Relaxed structures: CuMnVO4

In CuMnVO4, one V atom in 4 was replaced by Ti, Sn or Hf. All runs used one cell of 28 atoms, in which the atoms and the lattice relaxed.

CuMnVO4 (Cmcm), spin-polarized, not the ground state, relaxed in r2SCAN (VASP):
{"group": "Cmcm", "cell": {"a": 5.806, "b": 8.673, "c": 6.356}, "sites": [["Cu", "4c", 0, 0.3262, 0.75], ["Mn", "4a", 0, 0, 0], ["O", "8f", 0, 0.2438, 0.0306], ["O", "8g", 0.2479, 0.479, 0.25], ["V", "4c", 0, 0.3595, 0.25]]}

CuMnVO4 (Cmcm), spin-polarized, not the ground state, relaxed in PBEsol (Quantum ESPRESSO):
{"group": "Cmcm", "cell": {"a": 5.792, "b": 8.588, "c": 6.235}, "sites": [["Cu", "4c", 0, 0.3408, 0.75], ["Mn", "4a", 0, 0, 0], ["O", "8f", 0, 0.2394, 0.0268], ["O", "8g", 0.249, 0.0216, 0.75], ["V", "4c", 0, 0.3575, 0.25]]}

Ti substituting for V in CuMnVO4 (Cmcm), 1 in 4, spin-polarized, not the ground state, relaxed in r2SCAN (VASP):
{"group": "Imm2", "cell": {"a": 5.81, "b": 12.757, "c": 8.604}, "sites": [["Cu", "2a", 0, 0, 0.677], ["Cu", "2b", 0, 0.5, 0.672], ["Cu", "4d", 0, 0.2506, 0.3243], ["Mn", "4d", 0, 0.122, 0.0014], ["Mn", "4d", 0, 0.374, 0.0001], ["O", "4c", 0.2476, 0, 0.9837], ["O", "4c", 0.2496, 0.5, 0.9817], ["O", "4d", 0, 0.1095, 0.2482], ["O", "4d", 0, 0.1409, 0.7543], ["O", "4d", 0, 0.3602, 0.763], ["O", "4d", 0, 0.3846, 0.229], ["O", "8e", 0.2467, 0.2518, 0.5204], ["Ti", "2b", 0, 0.5, 0.3519], ["V", "2a", 0, 0, 0.3629], ["V", "4d", 0, 0.2516, 0.6417]]}

Ti substituting for V in CuMnVO4 (Cmcm), 1 in 4, spin-polarized, not the ground state, relaxed in PBEsol (Quantum ESPRESSO):
{"group": "Imm2", "cell": {"a": 5.793, "b": 12.505, "c": 8.502}, "sites": [["Cu", "2a", 0, 0, 0.6598], ["Cu", "2b", 0, 0.5, 0.6619], ["Cu", "4d", 0, 0.2509, 0.3425], ["Mn", "4d", 0, 0.1224, 0.0004], ["Mn", "4d", 0, 0.3734, 0.9996], ["O", "4c", 0.2449, 0, 0.9839], ["O", "4c", 0.2479, 0.5, 0.9785], ["O", "4d", 0, 0.112, 0.2389], ["O", "4d", 0, 0.1381, 0.7624], ["O", "4d", 0, 0.3618, 0.767], ["O", "4d", 0, 0.383, 0.2255], ["O", "8e", 0.2493, 0.2489, 0.0213], ["Ti", "2b", 0, 0.5, 0.3501], ["V", "2a", 0, 0, 0.3565], ["V", "4d", 0, 0.2506, 0.6444]]}

Sn substituting for V in CuMnVO4 (Cmcm), 1 in 4, spin-polarized, not the ground state, relaxed in r2SCAN (VASP):
{"group": "Imm2", "cell": {"a": 5.813, "b": 12.886, "c": 8.712}, "sites": [["Cu", "2a", 0, 0, 0.6828], ["Cu", "2b", 0, 0.5, 0.6901], ["Cu", "4d", 0, 0.2453, 0.3213], ["Mn", "4d", 0, 0.1223, 0.0036], ["Mn", "4d", 0, 0.3715, 0.995], ["O", "4c", 0.2439, 0, 0.9972], ["O", "4c", 0.2494, 0.5, 0.9808], ["O", "4d", 0, 0.1072, 0.2494], ["O", "4d", 0, 0.1404, 0.7521], ["O", "4d", 0, 0.3582, 0.7593], ["O", "4d", 0, 0.3759, 0.2217], ["O", "8e", 0.2444, 0.2537, 0.5184], ["Sn", "2b", 0, 0.5, 0.3478], ["V", "2a", 0, 0, 0.3651], ["V", "4d", 0, 0.2504, 0.6397]]}

Sn substituting for V in CuMnVO4 (Cmcm), 1 in 4, spin-polarized, not the ground state, relaxed in PBEsol (Quantum ESPRESSO):
{"group": "Imm2", "cell": {"a": 5.786, "b": 12.613, "c": 8.603}, "sites": [["Cu", "2a", 0, 0, 0.6629], ["Cu", "2b", 0, 0.5, 0.683], ["Cu", "4d", 0, 0.2446, 0.3467], ["Mn", "4d", 0, 0.1227, 0.0023], ["Mn", "4d", 0, 0.371, 0.9936], ["O", "4c", 0.2413, 0, 0.9942], ["O", "4c", 0.2474, 0.5, 0.9789], ["O", "4d", 0, 0.1097, 0.2393], ["O", "4d", 0, 0.1376, 0.7608], ["O", "4d", 0, 0.3591, 0.7645], ["O", "4d", 0, 0.3712, 0.2162], ["O", "8e", 0.2495, 0.247, 0.0192], ["Sn", "2b", 0, 0.5, 0.3412], ["V", "2a", 0, 0, 0.3579], ["V", "4d", 0, 0.2488, 0.6425]]}

Hf substituting for V in CuMnVO4 (Cmcm), 1 in 4, spin-polarized, not the ground state, relaxed in r2SCAN (VASP):
{"group": "Imm2", "cell": {"a": 5.841, "b": 12.802, "c": 8.687}, "sites": [["Cu", "2a", 0, 0, 0.6758], ["Cu", "2b", 0, 0.5, 0.6797], ["Cu", "4d", 0, 0.249, 0.3295], ["Hf", "2b", 0, 0.5, 0.347], ["Mn", "4d", 0, 0.1219, 0.0054], ["Mn", "4d", 0, 0.3714, 0.9951], ["O", "4c", 0.2415, 0, 0.9909], ["O", "4c", 0.2491, 0.5, 0.9816], ["O", "4d", 0, 0.1088, 0.251], ["O", "4d", 0, 0.1402, 0.7531], ["O", "4d", 0, 0.3589, 0.7614], ["O", "4d", 0, 0.3769, 0.2187], ["O", "8e", 0.2449, 0.253, 0.5195], ["V", "2a", 0, 0, 0.3646], ["V", "4d", 0, 0.2505, 0.6408]]}

Hf substituting for V in CuMnVO4 (Cmcm), 1 in 4, spin-polarized, not the ground state, relaxed in PBEsol (Quantum ESPRESSO):
{"group": "Imm2", "cell": {"a": 5.822, "b": 12.567, "c": 8.594}, "sites": [["Cu", "2a", 0, 0, 0.66], ["Cu", "2b", 0, 0.5, 0.673], ["Cu", "4d", 0, 0.2502, 0.3458], ["Hf", "2b", 0, 0.5, 0.3454], ["Mn", "4d", 0, 0.1226, 0.0045], ["Mn", "4d", 0, 0.371, 0.9937], ["O", "4c", 0.2389, 0, 0.9922], ["O", "4c", 0.2477, 0.5, 0.9792], ["O", "4d", 0, 0.1112, 0.2434], ["O", "4d", 0, 0.1374, 0.7608], ["O", "4d", 0, 0.3598, 0.765], ["O", "4d", 0, 0.3746, 0.2142], ["O", "8e", 0.2491, 0.2521, 0.5199], ["V", "2a", 0, 0, 0.3587], ["V", "4d", 0, 0.249, 0.6428]]}
